Computed properties of K2TiWO6 (Amm2)

The starting structure is that of KNbO3 (Amm2), with Nb replaced by equal parts of Ti and W in one ordered arrangement.

Method
The geometry is from PBEsol (420 eV cutoff) under symmetry constraints. Values from the machine-learned potential SevenNet-0 and r2SCAN follow a separate relaxation.

Computing times, on virtual CPUs of a shared Intel Xeon (Granite Rapids) server
Method | k-points | One run
PBEsol | 4×8×8 | 2.2 min on 1 CPU
r2SCAN | 4×8×8 | 1.7 min on 1 CPU
SevenNet-0 | n/a | under 1 s on 1 CPU
One run is the wall time to compute the 10-atom cell from scratch, at fixed geometry with those k-points, plus any analysis of its bands, orbitals and charges, which differs between methods.

Spin-orbit coupling is left out of the properties listed below, though the crystal holds W.

Structure
The crystal is orthorhombic (Amm2). Its primitive cell in extended XYZ format, in Å:
10
Lattice="7.8556 0 0 0 2.7927 2.8041 0 -2.7927 2.8041" pbc="T T T"
O 0 1.416 1.541
O 0 -1.416 1.541
O 1.849 0 0.184
O 3.928 1.434 1.626
O 3.928 -1.434 1.626
O 6.006 0 0.184
K 2.114 0 2.889
K 5.741 0 2.889
Ti 3.928 0 0.001
W 0 0 5.555

Stability
At 0 K, SevenNet-0 finds almost no stiffness against one strain.

Properties
Property | Method and value
Band gap (eV) | PBEsol gives 0.20, r2SCAN gives 0.92
Formation energy (eV/atom) | PBEsol gives −2.443, r2SCAN gives −2.596
Volume per atom (Å³) | PBEsol gives 12.30, SevenNet-0 gives 12.87, r2SCAN gives 12.52